Relaxed structures: TaSe2

A uniaxial stress strained a sheet of TaSe2 along a shortest lattice vector. Positive strain is tensile. The atoms and the rest of the lattice relaxed, so that the only stress is the imposed one.

A sheet of TaSe2, relaxed in LDA (VASP):
3
Lattice="-1.7009 -2.9461 0 3.4019 0 0 0 0 16.3914" pbc="T T F"
Se 1.701 -0.982 6.533
Ta 0 0 8.196
Se 1.701 -0.982 9.858

A sheet of TaSe2, -3% uniaxial strain along a shortest lattice vector, relaxed in PBEsol (Quantum ESPRESSO):
3
Lattice="-1.6584 -2.9891 0 3.3168 0 0 0 0 16.3914" pbc="T T F"
Se 1.658 -1.002 6.515
Ta 1.658 -2.978 8.196
Se 1.658 -1.002 9.876

A sheet of TaSe2, -3% uniaxial strain along a shortest lattice vector, relaxed in LDA (VASP):
3
Lattice="-1.65 -2.9743 0 3.3 0 0 0 0 16.3914" pbc="T T F"
Se 1.65 -0.997 6.521
Ta 1.65 -2.962 8.196
Se 1.65 -0.997 9.87

A sheet of TaSe2, -1.5% uniaxial strain along a shortest lattice vector, relaxed in PBEsol (Quantum ESPRESSO):
3
Lattice="-1.684 -2.9757 0 3.3681 0 0 0 0 16.3914" pbc="T T F"
Se 1.684 -0.995 6.522
Ta 1.684 -2.97 8.196
Se 1.684 -0.995 9.87

A sheet of TaSe2, -1.5% uniaxial strain along a shortest lattice vector, relaxed in LDA (VASP):
3
Lattice="-1.6755 -2.9607 0 3.3511 0 0 0 0 16.3914" pbc="T T F"
Se 1.676 -0.99 6.527
Ta 1.676 -2.955 8.196
Se 1.676 -0.99 9.864

A sheet of TaSe2, +1.5% uniaxial strain along a shortest lattice vector, relaxed in PBEsol (Quantum ESPRESSO):
3
Lattice="-1.7353 -2.9451 0 3.4707 0 0 0 0 16.3914" pbc="T T F"
Se 1.735 -0.979 6.533
Ta 0 -0.005 8.196
Se 1.735 -0.979 9.859

A sheet of TaSe2, +1.5% uniaxial strain along a shortest lattice vector, relaxed in LDA (VASP):
3
Lattice="-1.7266 -2.9298 0 3.4531 0 0 0 0 16.3914" pbc="T T F"
Se 1.727 -0.974 6.539
Ta 0 -0.006 8.196
Se 1.727 -0.974 9.853

A sheet of TaSe2, +3% uniaxial strain along a shortest lattice vector, relaxed in PBEsol (Quantum ESPRESSO):
3
Lattice="-1.761 -2.928 0 3.5219 0 0 0 0 16.3914" pbc="T T F"
Se 1.761 -0.97 6.538
Ta 0 -0.011 8.196
Se 1.761 -0.97 9.854

A sheet of TaSe2, +3% uniaxial strain along a shortest lattice vector, relaxed in LDA (VASP):
3
Lattice="-1.7521 -2.9125 0 3.5042 0 0 0 0 16.3914" pbc="T T F"
Se 1.752 -0.965 6.544
Ta 0 -0.012 8.196
Se 1.752 -0.965 9.848

A sheet of TaSe2, +3% uniaxial strain along a shortest lattice vector, other dimensions held, relaxed in PBEsol (Quantum ESPRESSO):
3
Lattice="-1.761 -2.9613 0 3.5219 0 0 0 0 16.3914" pbc="T T F"
Se 1.761 -0.983 6.544
Ta 0 -0.008 8.196
Se 1.761 -0.983 9.848

A sheet of TaSe2, +3% uniaxial strain along a shortest lattice vector, other dimensions held, relaxed in LDA (VASP):
3
Lattice="-1.7521 -2.9463 0 3.5042 0 0 0 0 16.3914" pbc="T T F"
Se 1.752 -0.978 6.55
Ta 0 -0.009 8.196
Se 1.752 -0.978 9.841
